Relaxed structures: PbSO3

Films of PbSO3 with (001) faces were cut to different thicknesses. Each has the bulk's composition, and bare surfaces. Indices refer to the conventional cell of the ordered crystal (Pnma). The in-plane lattice was held at the bulk's, and all atoms relaxed.

PbSO3 (Pnma), relaxed in PBEsol (Quantum ESPRESSO):
{"group": "Pnma", "cell": {"a": 7.884, "b": 5.47, "c": 6.769}, "sites": [["O", "4c", 0.1914, 0.25, 0.5139], ["O", "8d", 0.0605, 0.0274, 0.7845], ["Pb", "4c", 0.1886, 0.25, 0.1352], ["S", "4c", 0.0337, 0.25, 0.6463]]}

The (001) surface of PbSO3 (Pnma), 6.8 Å film, relaxed in PBEsol (Quantum ESPRESSO):
20
Lattice="7.8841 0 0 0 5.4696 0 0 0 19.5812" pbc="T T F"
O 6.145 4.102 6.654
S 7.487 4.102 7.334
Pb 5.381 1.367 7.482
O 3.435 2.859 7.92
O 3.435 5.345 7.92
O 7.398 2.883 8.344
O 7.398 5.321 8.344
S 3.674 4.102 8.783
Pb 1.449 1.367 9.119
O 2.431 4.102 9.737
O 5.453 1.367 9.844
Pb 6.435 4.102 10.462
S 4.21 1.367 10.799
O 0.486 0.148 11.237
O 0.486 2.586 11.237
O 4.449 0.125 11.661
O 4.449 2.61 11.661
Pb 2.503 4.102 12.099
S 0.397 1.367 12.247
O 1.739 1.367 12.927

The (001) surface of PbSO3 (Pnma), 10.2 Å film, relaxed in PBEsol (Quantum ESPRESSO):
30
Lattice="7.8841 0 0 0 5.4696 0 0 0 22.9659" pbc="T T F"
O 6.168 4.102 6.679
S 7.522 4.102 7.344
Pb 5.431 1.367 7.479
O 3.471 2.853 7.943
O 3.471 5.352 7.943
O 7.446 2.871 8.338
O 7.446 5.334 8.338
S 3.687 4.102 8.824
Pb 1.497 1.367 9.018
O 2.462 4.102 9.76
O 5.48 1.367 9.891
Pb 6.439 4.102 10.613
S 4.226 1.367 10.794
O 0.513 0.16 11.237
O 0.513 2.575 11.237
O 4.455 0.16 11.728
O 4.455 2.575 11.728
S 0.284 1.367 12.172
Pb 2.497 4.102 12.353
O 1.538 1.367 13.075
O 6.404 4.102 13.206
Pb 5.439 1.367 13.948
S 7.629 4.102 14.142
O 3.504 2.871 14.628
O 3.504 5.334 14.628
O 7.414 2.853 15.023
O 7.414 5.352 15.023
Pb 1.489 1.367 15.487
S 3.58 4.102 15.622
O 2.226 4.102 16.287

The (001) surface of PbSO3 (Pnma), 13.5 Å film, relaxed in PBEsol (Quantum ESPRESSO):
40
Lattice="7.8841 0 0 0 5.4696 0 0 0 26.3507" pbc="T T F"
O 6.128 4.102 6.667
S 7.475 4.102 7.343
Pb 5.384 1.367 7.473
O 3.427 2.855 7.921
O 3.427 5.35 7.921
O 7.391 2.875 8.341
O 7.391 5.33 8.341
S 3.649 4.102 8.796
Pb 1.442 1.367 9.033
O 2.413 4.102 9.733
O 5.432 1.367 9.872
Pb 6.396 4.102 10.58
S 4.18 1.367 10.786
O 0.477 0.158 11.225
O 0.477 2.577 11.225
O 4.408 0.15 11.701
O 4.408 2.585 11.701
S 0.269 1.367 12.185
Pb 2.454 4.102 12.225
O 1.504 1.367 13.072
O 6.38 4.102 13.279
Pb 5.43 1.367 14.125
S 7.615 4.102 14.166
O 3.476 2.884 14.65
O 3.476 5.32 14.65
O 7.407 2.893 15.126
O 7.407 5.311 15.126
S 3.704 4.102 15.564
Pb 1.488 1.367 15.771
O 2.452 4.102 16.479
O 5.471 1.367 16.618
Pb 6.442 4.102 17.317
S 4.236 1.367 17.555
O 0.493 0.14 18.01
O 0.493 2.595 18.01
O 4.458 0.12 18.43
O 4.458 2.615 18.43
Pb 2.5 4.102 18.878
S 0.409 1.367 19.008
O 1.756 1.367 19.684
